Relaxed structures: TaCuZn2

In TaCuZn2, one Zn atom in 16 (next to 4 Ta and 8 Zn) was replaced by Li, In or Hg. All runs used one cell of 32 atoms, in which the atoms and the lattice relaxed.

TaCuZn2 (P4mm), relaxed in PBEsol:
{"group": "P4mm", "cell": {"a": 2.804, "c": 7.122}, "sites": [["Cu", "1b", 0.5, 0.5, 0.7382], ["Ta", "1a", 0, 0, 0.9995], ["Zn", "1a", 0, 0, 0.5215], ["Zn", "1b", 0.5, 0.5, 0.2761]]}

TaCuZn2 (P4mm), relaxed in r2SCAN+SOC:
{"group": "P4mm", "cell": {"a": 2.82, "c": 7.141}, "sites": [["Cu", "1b", 0.5, 0.5, 0.7374], ["Ta", "1a", 0, 0, 0.9996], ["Zn", "1a", 0, 0, 0.5218], ["Zn", "1b", 0.5, 0.5, 0.2765]]}

TaCuZn2 (P4mm), relaxed in HSE06:
{"group": "P4mm", "cell": {"a": 2.832, "c": 7.291}, "sites": [["Cu", "1b", 0.5, 0.5, 0.74], ["Ta", "1a", 0, 0, 0.9996], ["Zn", "1a", 0, 0, 0.5235], ["Zn", "1b", 0.5, 0.5, 0.2723]]}

TaCuZn2 (P4mm), relaxed in HSE12:
{"group": "P4mm", "cell": {"a": 2.832, "c": 7.286}, "sites": [["Cu", "1b", 0.5, 0.5, 0.7396], ["Ta", "1a", 0, 0, 0], ["Zn", "1a", 0, 0, 0.5235], ["Zn", "1b", 0.5, 0.5, 0.2722]]}

Li substituting for Zn (next to 4 Ta and 8 Zn) in TaCuZn2 (P4mm), 1 in 16, relaxed in r2SCAN:
{"group": "I4mm", "cell": {"a": 7.948, "c": 14.379}, "sites": [["Cu", "2a", 0, 0, 0.1323], ["Cu", "2a", 0, 0, 0.6315], ["Cu", "4b", 0, 0.5, 0.131], ["Cu", "8c", 0.2494, 0.2494, 0.1313], ["Li", "2a", 0, 0, 0.3542], ["Ta", "8d", 0, 0.2495, 0.9999], ["Ta", "8d", 0, 0.2496, 0.5008], ["Zn", "2a", 0, 0, 0.8617], ["Zn", "4b", 0, 0.5, 0.3624], ["Zn", "8c", 0.2472, 0.2472, 0.3621], ["Zn", "8d", 0, 0.2497, 0.7394], ["Zn", "8d", 0, 0.2509, 0.2395]]}

Li substituting for Zn (next to 4 Ta and 8 Zn) in TaCuZn2 (P4mm), 1 in 16, relaxed in PBEsol:
{"group": "I4mm", "cell": {"a": 7.897, "c": 14.363}, "sites": [["Cu", "2a", 0, 0, 0.1318], ["Cu", "2a", 0, 0, 0.6309], ["Cu", "4b", 0, 0.5, 0.1304], ["Cu", "8c", 0.2495, 0.2495, 0.1307], ["Li", "2a", 0, 0, 0.3544], ["Ta", "8d", 0, 0.2495, 0.5008], ["Ta", "8d", 0, 0.2495, 0.9999], ["Zn", "2a", 0, 0, 0.8621], ["Zn", "4b", 0, 0.5, 0.3628], ["Zn", "8c", 0.2471, 0.2471, 0.3625], ["Zn", "8d", 0, 0.2497, 0.7397], ["Zn", "8d", 0, 0.2508, 0.2397]]}

Li substituting for Zn (next to 4 Ta and 8 Zn) in TaCuZn2 (P4mm), 1 in 16, relaxed in HSE06:
{"group": "I4mm", "cell": {"a": 7.978, "c": 14.693}, "sites": [["Cu", "2a", 0, 0, 0.131], ["Cu", "2a", 0, 0, 0.63], ["Cu", "4b", 0, 0.5, 0.1296], ["Cu", "8c", 0.2493, 0.2493, 0.1298], ["Li", "2a", 0, 0, 0.3563], ["Ta", "8d", 0, 0.2495, 0.5008], ["Ta", "8d", 0, 0.2495, 0.9999], ["Zn", "2a", 0, 0, 0.8639], ["Zn", "4b", 0, 0.5, 0.3647], ["Zn", "8c", 0.2473, 0.2473, 0.3644], ["Zn", "8d", 0, 0.2495, 0.7385], ["Zn", "8d", 0, 0.2508, 0.2388]]}

Li substituting for Zn (next to 4 Ta and 8 Zn) in TaCuZn2 (P4mm), 1 in 16, relaxed in HSE12:
{"group": "I4mm", "cell": {"a": 7.978, "c": 14.682}, "sites": [["Cu", "2a", 0, 0, 0.1311], ["Cu", "2a", 0, 0, 0.6302], ["Cu", "4b", 0, 0.5, 0.1298], ["Cu", "8c", 0.2492, 0.2492, 0.13], ["Li", "2a", 0, 0, 0.3564], ["Ta", "8d", 0, 0.2495, 0.5006], ["Ta", "8d", 0, 0.2495, 0.9998], ["Zn", "2a", 0, 0, 0.8639], ["Zn", "4b", 0, 0.5, 0.3647], ["Zn", "8c", 0.2474, 0.2474, 0.3644], ["Zn", "8d", 0, 0.2494, 0.7384], ["Zn", "8d", 0, 0.2508, 0.2388]]}

In substituting for Zn (next to 4 Ta and 8 Zn) in TaCuZn2 (P4mm), 1 in 16, relaxed in r2SCAN:
{"group": "I4mm", "cell": {"a": 8.028, "c": 14.364}, "sites": [["Cu", "2a", 0, 0, 0.1351], ["Cu", "2a", 0, 0, 0.6305], ["Cu", "4b", 0, 0.5, 0.1293], ["Cu", "8c", 0.2484, 0.2484, 0.6313], ["In", "2a", 0, 0, 0.3553], ["Ta", "8d", 0, 0.2491, 0.0026], ["Ta", "8d", 0, 0.252, 0.5022], ["Zn", "2a", 0, 0, 0.8636], ["Zn", "4b", 0, 0.5, 0.3637], ["Zn", "8c", 0.2449, 0.2449, 0.863], ["Zn", "8d", 0, 0.2489, 0.7386], ["Zn", "8d", 0, 0.2619, 0.2343]]}

In substituting for Zn (next to 4 Ta and 8 Zn) in TaCuZn2 (P4mm), 1 in 16, relaxed in PBEsol:
{"group": "I4mm", "cell": {"a": 7.984, "c": 14.318}, "sites": [["Cu", "2a", 0, 0, 0.1347], ["Cu", "2a", 0, 0, 0.63], ["Cu", "4b", 0, 0.5, 0.1287], ["Cu", "8c", 0.2483, 0.2483, 0.6308], ["In", "2a", 0, 0, 0.3555], ["Ta", "8d", 0, 0.2491, 0.0027], ["Ta", "8d", 0, 0.252, 0.5021], ["Zn", "2a", 0, 0, 0.864], ["Zn", "4b", 0, 0.5, 0.364], ["Zn", "8c", 0.2448, 0.2448, 0.8633], ["Zn", "8d", 0, 0.2489, 0.7387], ["Zn", "8d", 0, 0.262, 0.2346]]}

In substituting for Zn (next to 4 Ta and 8 Zn) in TaCuZn2 (P4mm), 1 in 16, relaxed in HSE06:
{"group": "I4mm", "cell": {"a": 8.066, "c": 14.631}, "sites": [["Cu", "2a", 0, 0, 0.1329], ["Cu", "2a", 0, 0, 0.6293], ["Cu", "4b", 0, 0.5, 0.1285], ["Cu", "8c", 0.2483, 0.2483, 0.63], ["In", "2a", 0, 0, 0.3574], ["Ta", "8d", 0, 0.2495, 0.0026], ["Ta", "8d", 0, 0.2517, 0.502], ["Zn", "2a", 0, 0, 0.8659], ["Zn", "4b", 0, 0.5, 0.3656], ["Zn", "8c", 0.245, 0.245, 0.8653], ["Zn", "8d", 0, 0.2487, 0.7378], ["Zn", "8d", 0, 0.2603, 0.2336]]}

In substituting for Zn (next to 4 Ta and 8 Zn) in TaCuZn2 (P4mm), 1 in 16, relaxed in HSE12:
{"group": "I4mm", "cell": {"a": 8.066, "c": 14.612}, "sites": [["Cu", "2a", 0, 0, 0.133], ["Cu", "2a", 0, 0, 0.6295], ["Cu", "4b", 0, 0.5, 0.1287], ["Cu", "8c", 0.2483, 0.2483, 0.6301], ["In", "2a", 0, 0, 0.3575], ["Ta", "8d", 0, 0.2495, 0.0024], ["Ta", "8d", 0, 0.2517, 0.5019], ["Zn", "2a", 0, 0, 0.8659], ["Zn", "4b", 0, 0.5, 0.3656], ["Zn", "8c", 0.2451, 0.2451, 0.8653], ["Zn", "8d", 0, 0.2487, 0.7378], ["Zn", "8d", 0, 0.2602, 0.2336]]}

Hg substituting for Zn (next to 4 Ta and 8 Zn) in TaCuZn2 (P4mm), 1 in 16, relaxed in r2SCAN:
{"group": "I4mm", "cell": {"a": 8.002, "c": 14.424}, "sites": [["Cu", "2a", 0, 0, 0.1325], ["Cu", "2a", 0, 0, 0.63], ["Cu", "4b", 0, 0.5, 0.1302], ["Cu", "8c", 0.2487, 0.2487, 0.6311], ["Hg", "2a", 0, 0, 0.356], ["Ta", "8d", 0, 0.2498, 0.0022], ["Ta", "8d", 0, 0.252, 0.5024], ["Zn", "2a", 0, 0, 0.8634], ["Zn", "4b", 0, 0.5, 0.3635], ["Zn", "8c", 0.2453, 0.2453, 0.8629], ["Zn", "8d", 0, 0.2489, 0.7386], ["Zn", "8d", 0, 0.2583, 0.2352]]}

Hg substituting for Zn (next to 4 Ta and 8 Zn) in TaCuZn2 (P4mm), 1 in 16, relaxed in PBEsol:
{"group": "I4mm", "cell": {"a": 7.955, "c": 14.39}, "sites": [["Cu", "2a", 0, 0, 0.1321], ["Cu", "2a", 0, 0, 0.6294], ["Cu", "4b", 0, 0.5, 0.1296], ["Cu", "8c", 0.2487, 0.2487, 0.6305], ["Hg", "2a", 0, 0, 0.3563], ["Ta", "8d", 0, 0.2497, 0.0023], ["Ta", "8d", 0, 0.252, 0.5023], ["Zn", "2a", 0, 0, 0.8638], ["Zn", "4b", 0, 0.5, 0.3638], ["Zn", "8c", 0.2454, 0.2454, 0.8633], ["Zn", "8d", 0, 0.2489, 0.7388], ["Zn", "8d", 0, 0.2584, 0.2355]]}

Hg substituting for Zn (next to 4 Ta and 8 Zn) in TaCuZn2 (P4mm), 1 in 16, relaxed in r2SCAN+SOC:
{"group": "I4mm", "cell": {"a": 7.998, "c": 14.426}, "sites": [["Cu", "2a", 0, 0, 0.132], ["Cu", "2a", 0, 0, 0.63], ["Cu", "4b", 0, 0.5, 0.1302], ["Cu", "8c", 0.2487, 0.2487, 0.631], ["Hg", "2a", 0, 0, 0.3562], ["Ta", "8d", 0, 0.2499, 0.0021], ["Ta", "8d", 0, 0.2519, 0.5022], ["Zn", "2a", 0, 0, 0.8635], ["Zn", "4b", 0, 0.5, 0.3636], ["Zn", "8c", 0.2454, 0.2454, 0.8631], ["Zn", "8d", 0, 0.249, 0.7386], ["Zn", "8d", 0, 0.2579, 0.2353]]}

Hg substituting for Zn (next to 4 Ta and 8 Zn) in TaCuZn2 (P4mm), 1 in 16, relaxed in HSE06:
{"group": "I4mm", "cell": {"a": 8.033, "c": 14.717}, "sites": [["Cu", "2a", 0, 0, 0.1306], ["Cu", "2a", 0, 0, 0.6286], ["Cu", "4b", 0, 0.5, 0.1293], ["Cu", "8c", 0.2487, 0.2487, 0.6296], ["Hg", "2a", 0, 0, 0.3576], ["Ta", "8d", 0, 0.2501, 0.0022], ["Ta", "8d", 0, 0.2518, 0.5021], ["Zn", "2a", 0, 0, 0.8656], ["Zn", "4b", 0, 0.5, 0.3655], ["Zn", "8c", 0.2457, 0.2457, 0.8653], ["Zn", "8d", 0, 0.2487, 0.7379], ["Zn", "8d", 0, 0.2568, 0.2346]]}

Hg substituting for Zn (next to 4 Ta and 8 Zn) in TaCuZn2 (P4mm), 1 in 16, relaxed in HSE12:
{"group": "I4mm", "cell": {"a": 8.032, "c": 14.706}, "sites": [["Cu", "2a", 0, 0, 0.1307], ["Cu", "2a", 0, 0, 0.6288], ["Cu", "4b", 0, 0.5, 0.1295], ["Cu", "8c", 0.2487, 0.2487, 0.6298], ["Hg", "2a", 0, 0, 0.3575], ["Ta", "8d", 0, 0.2502, 0.002], ["Ta", "8d", 0, 0.2518, 0.502], ["Zn", "2a", 0, 0, 0.8656], ["Zn", "4b", 0, 0.5, 0.3655], ["Zn", "8c", 0.2459, 0.2459, 0.8653], ["Zn", "8d", 0, 0.2487, 0.7378], ["Zn", "8d", 0, 0.2566, 0.2346]]}
